Relaxed structures: Zr2C

In Zr2C, every Zr atom was replaced by Ti, V or Ta. Each began in the structure of Zr2C, and the atoms and the lattice relaxed within its symmetry.

Ti2C (P-3m1), held on the lattice of Zr2C, relaxed in r2SCAN (VASP):
{"group": "P-3m1", "cell": {"a": 3.331, "c": 5.452}, "sites": [["C", "1a", 0, 0, 0], ["Ti", "2d", "1/3", "2/3", 0.2012]]}

Ti2C (P-3m1), held on the lattice of Zr2C, relaxed in PBEsol (GPAW):
{"group": "P-3m1", "cell": {"a": 3.289, "c": 5.388}, "sites": [["C", "1a", 0, 0, 0], ["Ti", "2d", "1/3", "2/3", 0.2022]]}
